Relaxed structures: YB6

In YB6, every Y atom was replaced by Ca, Sr or La. Each began in the structure of YB6, and the atoms and the lattice relaxed within its symmetry.

CaB6 (Pm-3m), relaxed in PBEsol (VASP):
{"group": "Pm-3m", "cell": {"a": 4.13}, "sites": [["B", "6f", 0.2015, 0.5, 0.5], ["Ca", "1a", 0, 0, 0]]}

SrB6 (Pm-3m), relaxed in PBEsol (VASP):
{"group": "Pm-3m", "cell": {"a": 4.176}, "sites": [["B", "6f", 0.2027, 0.5, 0.5], ["Sr", "1a", 0, 0, 0]]}

LaB6 (Pm-3m), relaxed in PBEsol (VASP):
{"group": "Pm-3m", "cell": {"a": 4.131}, "sites": [["B", "6f", 0.1995, 0.5, 0.5], ["La", "1a", 0, 0, 0]]}

CaB6 (Pm-3m), held on the lattice of YB6, relaxed in PBEsol (VASP):
{"group": "Pm-3m", "cell": {"a": 4.077}, "sites": [["B", "6f", 0.2009, 0.5, 0.5], ["Ca", "1a", 0, 0, 0]]}
